Relaxed structures: GaAlN2

In GaAlN2, one N atom in 16 (next to 3 Al and 1 Ga) was replaced by C, O or P. All runs used one cell of 32 atoms, in which the atoms and the lattice relaxed.

C substituting for N (next to 3 Al and 1 Ga) in GaAlN2 (Pmn21), 1 in 16, spin-polarized, relaxed in PBEsol (VASP):
32
Lattice="0 5.4912 5.1215 0 -5.4385 5.0649 6.3361 0.0263 5.0932" pbc="T T T"
Al 1.584 -0.435 2.581
Ga 0.004 2.294 2.56
N 3.172 0.436 3.197
Ga 1.584 -2.254 5.049
Al 0.011 -5 5.095
Al 3.233 0.479 5.119
Ga 1.584 3.22 5.133
N 3.172 -3.213 5.679
C 1.584 -0.424 5.694
N 4.788 -0.391 5.75
N 3.187 2.28 5.695
Ga 3.164 -3.145 7.625
Ga 3.178 2.304 7.646
Al 1.584 -0.355 7.698
Al 4.753 -0.404 7.654
N 1.584 -2.183 8.226
N 4.753 -2.198 8.23
N 1.584 3.234 8.215
N 3.183 0.463 8.309
N 6.332 0.462 8.29
N 4.751 3.267 8.258
Ga 4.769 -2.206 10.181
Al 3.157 0.492 10.217
Al 6.271 0.505 10.213
Ga 4.735 3.259 10.209
N 6.333 -3.187 10.773
N 1.584 -0.366 10.843
N 4.716 -0.365 10.843
N 6.317 2.307 10.789
Al 4.751 -0.377 12.747
Ga 6.326 2.33 12.739
N 6.321 0.489 13.402

O substituting for N (next to 3 Al and 1 Ga) in GaAlN2 (Pmn21), 1 in 16, spin-polarized, relaxed in PBEsol (VASP):
32
Lattice="0 5.5329 5.145 0 -5.4617 5.0691 6.2842 0.0356 5.107" pbc="T T T"
Al 1.571 -0.473 2.567
Ga 0.009 2.293 2.572
N 0.02 0.423 3.223
N 3.122 0.423 3.223
Ga 1.571 -2.329 5.015
Al 3.158 0.519 5.123
Ga 1.571 3.253 5.135
N 3.152 -3.261 5.698
N 3.175 2.312 5.689
N 4.681 -0.396 5.77
O 1.571 0.042 5.952
Ga 3.133 -3.168 7.641
Ga 3.164 2.303 7.639
Al 4.723 -0.411 7.68
Al 1.571 -0.346 7.75
N 1.571 -2.171 8.227
N 4.718 -2.21 8.237
N 1.571 3.228 8.194
N 3.17 0.465 8.337
N 4.708 3.288 8.275
Al 6.266 -5.006 10.206
Ga 4.754 -2.204 10.188
Al 3.161 0.491 10.244
Al 6.268 0.555 10.23
Ga 4.673 3.293 10.226
N 6.274 -3.225 10.805
N 6.251 2.348 10.796
N 1.571 -0.36 10.86
N 4.746 -0.36 10.877
Ga 6.262 2.339 12.746
Al 4.703 -0.375 12.787
N 6.256 0.5 13.444

P substituting for N (next to 3 Al and 1 Ga) in GaAlN2 (Pmn21), 1 in 16, relaxed in PBEsol (VASP):
32
Lattice="0 5.5084 5.1687 0 -5.5175 5.1785 6.3827 -0.0046 5.1736" pbc="T T T"
Al 1.596 -0.459 2.637
Ga 0.007 2.32 2.568
N 3.235 0.441 3.166
Ga 1.596 -2.502 5.068
Al 3.415 0.576 5.053
Ga 1.596 3.163 5.246
Al 0.004 -5.096 5.256
N 3.212 -3.298 5.791
P 1.596 -0.432 5.845
N 4.815 -0.421 5.836
N 3.267 2.306 5.778
Ga 3.185 -3.198 7.747
Al 4.757 -0.455 7.746
Ga 3.22 2.247 7.736
Al 1.596 -0.462 8.093
N 6.339 0.437 8.34
N 1.596 3.182 8.285
N 4.792 -2.256 8.364
N 4.782 3.257 8.359
N 1.596 -2.315 8.472
N 3.228 0.422 8.513
Al 6.159 0.572 10.227
Ga 4.836 -2.252 10.333
Ga 4.738 3.261 10.328
Al 3.188 0.412 10.425
N 6.362 -3.303 10.965
N 1.596 -0.453 11.025
N 4.759 -0.425 11.01
N 6.307 2.301 10.951
Al 4.817 -0.46 12.92
Ga 6.354 2.242 12.91
N 6.346 0.417 13.687
